Relaxed structures: Ge2Sb2Se5

Sheets with different numbers of (0001) layers were taken from layered Ge2Sb2Se5, stacked as in the bulk. Indices refer to the conventional cell of the ordered crystal (P-3m1). Each sheet stands free in vacuum, and its atoms and in-plane lattice relaxed.

A sheet of Ge2Sb2Se5 (P-3m1), 1 layer, relaxed in rev-vdW-DF2 (Quantum ESPRESSO):
9
Lattice="4.0143 0 0 -2.0072 3.4765 0 0 0 26.4149" pbc="T T F"
Se 0 2.318 6.492
Sb 0 0 8.054
Se 2.007 1.159 9.991
Ge 0 2.318 11.578
Se 0 0 13.207
Ge 2.007 1.159 14.837
Se 0 2.318 16.424
Sb 0 0 18.361
Se 2.007 1.159 19.923

A sheet of Ge2Sb2Se5 (P-3m1), 2 layers, relaxed in rev-vdW-DF2 (Quantum ESPRESSO):
18
Lattice="4.0218 0 0 -2.0109 3.483 0 0 0 42.4843" pbc="T T F"
Se 0 2.322 6.524
Sb 0 0 8.081
Se 2.011 1.161 10.014
Ge 0 2.322 11.592
Se 0 0 13.222
Ge 2.011 1.161 14.835
Se 0 2.322 16.424
Sb 0 0 18.342
Se 2.011 1.161 19.913
Se 0 2.322 22.571
Sb 0 0 24.143
Se 2.011 1.161 26.061
Ge 0 2.322 27.65
Se 0 0 29.263
Ge 2.011 1.161 30.893
Se 0 2.322 32.47
Sb 0 0 34.403
Se 2.011 1.161 35.961
